Relaxed structures: Li2VO2F

Films of Li2VO2F were cut with (100) or (110) faces. Each has the bulk's composition, and bare surfaces. Indices refer to the conventional cell of the ordered crystal (C2/m). The in-plane lattice was held at the bulk's, and all atoms relaxed.

Li2VO2F (C2/m), relaxed in r2SCAN:
{"group": "C2/m", "cell": {"a": 9.87, "b": 2.776, "c": 8.187, "beta": 117.7}, "sites": [["F", "4i", 0.1711, 0.5, 0.5882], ["Li", "2a", 0, 0, 0], ["Li", "2c", 0, 0, 0.5], ["Li", "4i", 0.1501, 0.5, 0.3321], ["O", "4i", 0.023, 0, 0.7566], ["O", "4i", 0.1666, 0.5, 0.0965], ["V", "4i", 0.1794, 0.5, 0.8627]]}

Li2VO2F (C2/m), relaxed in PBEsol:
{"group": "C2/m", "cell": {"a": 9.876, "b": 2.76, "c": 8.182, "beta": 117.66}, "sites": [["F", "4i", 0.1713, 0.5, 0.5896], ["Li", "2a", 0, 0, 0], ["Li", "2c", 0, 0, 0.5], ["Li", "4i", 0.1495, 0.5, 0.3306], ["O", "4i", 0.0225, 0, 0.7565], ["O", "4i", 0.1665, 0.5, 0.0958], ["V", "4i", 0.179, 0.5, 0.8629]]}

Li2VO2F (C2/m), relaxed in r2SCAN+D3(BJ):
{"group": "C2/m", "cell": {"a": 9.797, "b": 2.763, "c": 8.124, "beta": 117.66}, "sites": [["F", "4i", 0.1709, 0.5, 0.5877], ["Li", "2a", 0, 0, 0], ["Li", "2c", 0, 0, 0.5], ["Li", "4i", 0.1503, 0.5, 0.3327], ["O", "4i", 0.0218, 0, 0.7555], ["O", "4i", 0.1659, 0.5, 0.097], ["V", "4i", 0.1791, 0.5, 0.862]]}

The (100) surface of Li2VO2F (C2/m), 8.8 Å film, relaxed in r2SCAN:
24
Lattice="8.187 0 0 0 2.7759 0 0 0 20.5059" pbc="T T F"
O 2.025 0 6.52
F 6.596 0 6.491
V 0.363 0 6.755
Li 4.009 0 6.918
Li 6.329 1.388 7.995
O 0.216 1.388 8.081
Li 2.225 1.388 8.101
O 4.31 1.388 8.172
Li 0.289 0 9.532
O 2.242 0 9.521
F 6.408 0 9.483
V 4.214 0 9.642
V 2.671 1.388 10.864
F 0.477 1.388 11.023
O 4.643 1.388 10.985
Li 6.596 1.388 10.974
O 2.575 0 12.334
Li 4.66 0 12.405
O 6.669 0 12.425
Li 0.556 0 12.511
Li 2.876 1.388 13.588
V 6.522 1.388 13.75
F 0.289 1.388 14.015
O 4.86 1.388 13.986

The (100) surface of Li2VO2F (C2/m), 8.8 Å film, relaxed in PBEsol:
24
Lattice="8.1823 0 0 0 2.7596 0 0 0 20.5059" pbc="T T F"
O 2.027 0 6.522
F 6.601 0 6.482
V 0.365 0 6.766
Li 3.992 0 6.918
Li 6.324 1.38 7.98
O 0.218 1.38 8.085
Li 2.225 1.38 8.107
O 4.306 1.38 8.169
Li 0.299 0 9.532
O 2.248 0 9.524
F 6.396 0 9.479
V 4.212 0 9.634
V 2.669 1.38 10.871
F 0.485 1.38 11.027
O 4.633 1.38 10.982
Li 6.582 1.38 10.974
O 2.575 0 12.337
Li 4.656 0 12.399
O 6.663 0 12.421
Li 0.557 0 12.525
Li 2.89 1.38 13.588
V 6.517 1.38 13.74
F 0.28 1.38 14.024
O 4.854 1.38 13.984

The (100) surface of Li2VO2F (C2/m), 8.8 Å film, relaxed in r2SCAN+D3(BJ):
24
Lattice="8.1237 0 0 0 2.7632 0 0 0 20.5059" pbc="T T F"
O 2.019 0 6.515
F 6.514 0 6.503
V 0.359 0 6.748
Li 4.024 0 6.917
Li 6.287 1.382 8.01
O 0.21 1.382 8.076
Li 2.22 1.382 8.097
O 4.286 1.382 8.178
Li 0.279 0 9.524
O 2.22 0 9.515
F 6.372 0 9.493
V 4.188 0 9.645
V 2.644 1.382 10.86
F 0.46 1.382 11.013
O 4.611 1.382 10.991
Li 6.553 1.382 10.981
O 2.546 0 12.328
Li 4.612 0 12.409
O 6.622 0 12.43
Li 0.545 0 12.496
Li 2.808 1.382 13.589
V 6.472 1.382 13.757
F 0.317 1.382 14.003
O 4.812 1.382 13.991

The (110) surface of Li2VO2F (C2/m), 7.9 Å film, relaxed in r2SCAN:
36
Lattice="5.1266 0.0012 0 -1.4644 7.321 0 0 0 20.0994" pbc="T T F"
F 2.553 3.141 6.38
O -0.568 7.089 6.533
Li 3.506 5.424 6.616
V 1.664 1.417 6.826
O 0.21 2.266 7.439
Li 1.196 4.18 7.365
O 1.906 5.965 7.414
Li 4.399 0.29 7.509
F -0.552 4.825 8.116
V 0.429 6.812 8.173
O 2.893 1.176 8.253
Li 3.82 2.956 8.34
V 1.135 1.711 9.023
F 2.055 3.622 9.144
O 0.241 0.007 9.23
Li 2.731 5.589 9.172
Li 3.647 0.742 10.05
Li 0.351 4.402 10.05
O 1.069 6.257 9.993
O -0.367 2.546 10.106
O 1.925 1.476 10.87
Li 3.097 3.216 10.927
F 3.774 5.183 10.955
V -0.433 7.092 11.076
O 4.4 0.307 11.846
Li 2.008 5.849 11.759
V 0.273 1.991 11.926
F 1.254 3.978 11.983
Li 2.894 1.194 12.591
O 3.923 2.839 12.685
Li -0.494 4.624 12.735
O 0.492 6.537 12.661
V 0.503 0.065 13.273
Li 2.323 3.381 13.484
O 1.27 1.715 13.566
F 3.276 5.664 13.72

The (110) surface of Li2VO2F (C2/m), 7.9 Å film, relaxed in PBEsol:
36
Lattice="5.1273 -0.0009 0 -1.4675 7.3191 0 0 0 20.0994" pbc="T T F"
F 2.528 3.13 6.361
O -0.567 7.094 6.542
Li 3.508 5.448 6.625
V 1.652 1.428 6.834
O 0.196 2.253 7.448
Li 1.193 4.179 7.371
O 1.901 5.971 7.418
Li 4.4 0.308 7.51
F -0.549 4.826 8.112
V 0.425 6.814 8.182
O 2.872 1.174 8.254
Li 3.816 2.948 8.35
V 1.131 1.703 9.038
F 2.051 3.619 9.142
O 0.232 0.003 9.226
Li 2.73 5.601 9.169
Li 3.647 0.74 10.05
Li 0.349 4.4 10.05
O 1.063 6.259 9.992
O -0.364 2.541 10.108
O 1.935 1.478 10.873
Li 3.096 3.198 10.931
F 3.775 5.181 10.957
V -0.432 7.097 11.061
Li 2.01 5.851 11.749
O 4.421 0.306 11.845
V 0.274 1.986 11.918
F 1.248 3.974 11.987
Li 2.893 1.172 12.59
O 3.925 2.828 12.681
Li -0.494 4.621 12.729
O 0.503 6.547 12.652
V 0.514 0.053 13.265
Li 2.318 3.351 13.474
O 1.265 1.706 13.557
F 3.298 5.669 13.738

The (110) surface of Li2VO2F (C2/m), 7.9 Å film, relaxed in r2SCAN+D3(BJ):
36
Lattice="5.0907 -0.0017 0 -1.4581 7.2679 0 0 0 20.0994" pbc="T T F"
F 2.555 3.136 6.39
O -0.567 7.028 6.534
Li 3.474 5.343 6.617
V 1.661 1.406 6.827
O 0.21 2.259 7.436
Li 1.18 4.141 7.377
O 1.892 5.911 7.417
Li 4.373 0.274 7.509
F -0.554 4.787 8.137
V 0.423 6.757 8.179
O 2.881 1.167 8.257
Li 3.792 2.936 8.354
V 1.126 1.702 9.023
F 2.042 3.601 9.147
O 0.233 0.002 9.233
Li 2.719 5.539 9.173
Li 3.621 0.734 10.05
Li 0.346 4.369 10.05
O 1.065 6.206 9.995
O -0.372 2.532 10.104
O 1.917 1.468 10.867
Li 3.064 3.198 10.926
F 3.742 5.136 10.953
V -0.433 7.036 11.077
Li 1.991 5.801 11.745
O 4.36 0.302 11.842
V 0.269 1.981 11.921
F 1.246 3.951 11.962
Li 2.868 1.195 12.59
O 3.891 2.825 12.682
Li -0.488 4.597 12.723
O 0.483 6.479 12.664
V 0.489 0.064 13.273
Li 2.309 3.394 13.482
O 1.26 1.71 13.566
F 3.228 5.601 13.709
